Relaxed structures: Ca2TiSnO6

Hydrostatic pressure was applied to Ca2TiSnO6. The atoms and the lattice relaxed at each pressure.

Ca2TiSnO6 (P4/mmm), at 3 GPa, relaxed in r2SCAN (VASP):
{"group": "P4/mmm", "cell": {"a": 3.929, "c": 7.828}, "sites": [["Ca", "2h", 0.5, 0.5, 0.2376], ["O", "2e", 0, 0.5, 0.5], ["O", "2f", 0, 0.5, 0], ["O", "2g", 0, 0, 0.2416], ["Sn", "1b", 0, 0, 0.5], ["Ti", "1a", 0, 0, 0]]}

Ca2TiSnO6 (P4/mmm), at 3 GPa, relaxed in PBEsol (Quantum ESPRESSO):
{"group": "P4/mmm", "cell": {"a": 3.92, "c": 7.806}, "sites": [["Ca", "2h", 0.5, 0.5, 0.2361], ["O", "2e", 0, 0.5, 0.5], ["O", "2f", 0, 0.5, 0], ["O", "2g", 0, 0, 0.2409], ["Sn", "1b", 0, 0, 0.5], ["Ti", "1a", 0, 0, 0]]}

Ca2TiSnO6 (P4/mmm), at 6 GPa, relaxed in r2SCAN (VASP):
{"group": "P4/mmm", "cell": {"a": 3.91, "c": 7.79}, "sites": [["Ca", "2h", 0.5, 0.5, 0.2378], ["O", "2e", 0, 0.5, 0.5], ["O", "2f", 0, 0.5, 0], ["O", "2g", 0, 0, 0.2417], ["Sn", "1b", 0, 0, 0.5], ["Ti", "1a", 0, 0, 0]]}

Ca2TiSnO6 (P4/mmm), at 6 GPa, relaxed in PBEsol (Quantum ESPRESSO):
{"group": "P4/mmm", "cell": {"a": 3.9, "c": 7.767}, "sites": [["Ca", "2h", 0.5, 0.5, 0.2364], ["O", "2e", 0, 0.5, 0.5], ["O", "2f", 0, 0.5, 0], ["O", "2g", 0, 0, 0.2411], ["Sn", "1b", 0, 0, 0.5], ["Ti", "1a", 0, 0, 0]]}

Ca2TiSnO6 (P4/mmm), at 9 GPa, relaxed in r2SCAN (VASP):
{"group": "P4/mmm", "cell": {"a": 3.891, "c": 7.755}, "sites": [["Ca", "2h", 0.5, 0.5, 0.2381], ["O", "2e", 0, 0.5, 0.5], ["O", "2f", 0, 0.5, 0], ["O", "2g", 0, 0, 0.2418], ["Sn", "1b", 0, 0, 0.5], ["Ti", "1a", 0, 0, 0]]}

Ca2TiSnO6 (P4/mmm), at 9 GPa, relaxed in PBEsol (Quantum ESPRESSO):
{"group": "P4/mmm", "cell": {"a": 3.881, "c": 7.731}, "sites": [["Ca", "2h", 0.5, 0.5, 0.2368], ["O", "2e", 0, 0.5, 0.5], ["O", "2f", 0, 0.5, 0], ["O", "2g", 0, 0, 0.2412], ["Sn", "1b", 0, 0, 0.5], ["Ti", "1a", 0, 0, 0]]}

Ca2TiSnO6 (P4/mmm), at 12 GPa, relaxed in r2SCAN (VASP):
{"group": "P4/mmm", "cell": {"a": 3.874, "c": 7.721}, "sites": [["Ca", "2h", 0.5, 0.5, 0.2383], ["O", "2e", 0, 0.5, 0.5], ["O", "2f", 0, 0.5, 0], ["O", "2g", 0, 0, 0.2419], ["Sn", "1b", 0, 0, 0.5], ["Ti", "1a", 0, 0, 0]]}

Ca2TiSnO6 (P4/mmm), at 12 GPa, relaxed in PBEsol (Quantum ESPRESSO):
{"group": "P4/mmm", "cell": {"a": 3.863, "c": 7.696}, "sites": [["Ca", "2h", 0.5, 0.5, 0.237], ["O", "2e", 0, 0.5, 0.5], ["O", "2f", 0, 0.5, 0], ["O", "2g", 0, 0, 0.2413], ["Sn", "1b", 0, 0, 0.5], ["Ti", "1a", 0, 0, 0]]}
